SrCrSi3O9 (Cc)

The starting structure is that of BaSnSi3O9 (P-6c2), with Sn replaced by Cr, and Ba replaced by Sr.

Method
VASP relaxed the atoms and the lattice in PBE+U, with PBE PAW potentials (O, Si, Cr_pv, Sr_sv), a 520 eV cutoff, Gaussian smearing of 0.05 eV, U = 3.7 eV on Cr d and 4×4×2 k-points along the computed cell's own vectors. r2SCAN was run once at that geometry, with no U, from the same starting spins. Its potential for Cr has the 3p shell in the core. The spins are collinear and spin–orbit coupling is left out, so no moment has an orbital part. An atom's moment is the part within a sphere round it, so the atoms' moments needn't add up to the cell's. In a test, such moments on V to Ni lay typically 0.2 to 0.4 μB from measured ordered moments. In a test, a search of spin orders like the one below ended with antiparallel spins for three in four known antiferromagnets, and with parallel ones for seven in eight ferromagnets.

Computing times, on virtual CPUs of a shared Intel Xeon server
Method | k-points | Work | Runs | Total CPU time
PBE+U (VASP) | 4×4×2 | 1 cell of 28 atoms, relaxed | 17 | 17 h
r2SCAN (VASP) | 4×4×2 | 1 cell of 28 atoms, fixed geometry | 1 | 2 h
A total includes any relaxation, mostly from another method's geometry, and further runs for band edges, spin states, other properties or references, whose cells and meshes can differ.

The PBE+U formation energy is against the pure elements, each relaxed by the same method but with no U on Cr. It includes the fitted corrections of Wang et al. (2021) that the Materials Project uses: −0.687 eV for each O and −1.999 eV for each Cr. In a test on known compounds, such values lay typically 0.05 eV per atom from measured enthalpies, and over 0.18 in one case of ten. It doesn't show whether the crystal is stable against other compounds.

Structure
The crystal is monoclinic, Cc (No. 9), with a = 11.355 Å, b = 6.536 Å, c = 9.825 Å, β = 90.6°. These and the sites are of the conventional cell, and the computed one has 28 atoms.

Element | Site | Position | Spin moment in PBE+U (μB) | Spin moment in r2SCAN (μB)
O | 4a | 0.0475, 0.6443, 0.1085 | −0.01 | 0.01
O | 4a | 0.2970, 0.6068, 0.3895 | 0.00 | 0.00
O | 4a | 0.2919, 0.6095, 0.1099 | −0.05 | −0.06
O | 4a | 0.1573, 0.2588, 0.1100 | −0.01 | −0.01
O | 4a | 0.1572, 0.2548, 0.3891 | −0.05 | −0.06
O | 4a | 0.0506, 0.6329, 0.3887 | −0.02 | −0.01
O | 4a | 0.2041, 0.0684, 0.7503 | −0.01 | −0.01
O | 4a | 0.3641, 0.2317, 0.2519 | −0.01 | −0.01
O | 4a | 0.4335, 0.1593, 0.7456 | −0.01 | −0.01
Si | 4a | 0.2994, 0.7418, 0.2517 | 0.00 | 0.01
Si | 4a | 0.2220, 0.1827, 0.2488 | 0.00 | 0.00
Si | 4a | 0.4808, 0.0793, 0.2473 | 0.00 | 0.00
Cr | 4a | 0.1673, 0.4934, 0.4992 | 2.11 | 2.08
Sr | 4a | 0.4996, 0.4947, 0.4994 | 0.00 | 0.00

Results
Net spin moment of the 28-atom cell: PBE+U gives 4.00 μB, r2SCAN gives 4.00 μB
Formation energy: PBE+U gives −3.028 eV/atom
Volume: PBE+U gives 13.02 Å³ per atom

In PBE+U the state given has parallel spins, and a gap at the computed k-points. Its spins started with sizes of 4 μB on Cr. The crystal was first relaxed from a start with parallel spins, and one other pattern of signs was then tried at that geometry. The first state was taken further. The other had antiparallel spins that cancel, and lay 79 meV per atom of Cr above it. An order that wasn't tried may lie lower. While the symmetry was kept, the lowest of these states had partly filled d levels and no gap. So it was relaxed again with no symmetry, which lets the d orbitals fill otherwise. That lowered it by 18 meV per atom, and gave the structure and values here. The orders weren't compared again. Any distortions of under 0.02 Å were then averaged out. The crystal started in the space group P-6c2 and ended in Cc. That change may belong to this one state at 0 K, and need not be seen in a sample.